Relaxed structures: CoGa

In CoGa, one Co atom in 16 was replaced by Be or Hf. All runs used one cell of 32 atoms, in which the atoms and the lattice relaxed.

Be substituting for Co in CoGa (Pm-3m), 1 in 16, spin-polarized, relaxed in PBEsol:
{"group": "Fm-3m", "cell": {"a": 11.367}, "sites": [["Be", "4a", 0, 0, 0], ["Co", "4b", 0, 0, 0.5], ["Co", "8c", 0.25, 0.25, 0.25], ["Co", "24d", 0, 0.25, 0.25], ["Co", "24e", 0, 0, 0.2479], ["Ga", "32f", 0.1244, 0.1244, 0.3756], ["Ga", "32f", 0.1255, 0.1255, 0.1255]]}

Hf substituting for Co in CoGa (Pm-3m), 1 in 16, spin-polarized, relaxed in PBEsol:
{"group": "Fm-3m", "cell": {"a": 11.515}, "sites": [["Co", "4b", 0, 0, 0.5], ["Co", "8c", 0.25, 0.25, 0.25], ["Co", "24d", 0, 0.25, 0.25], ["Co", "24e", 0, 0, 0.2429], ["Ga", "32f", 0.1234, 0.1234, 0.3766], ["Ga", "32f", 0.1332, 0.1332, 0.1332], ["Hf", "4a", 0, 0, 0]]}
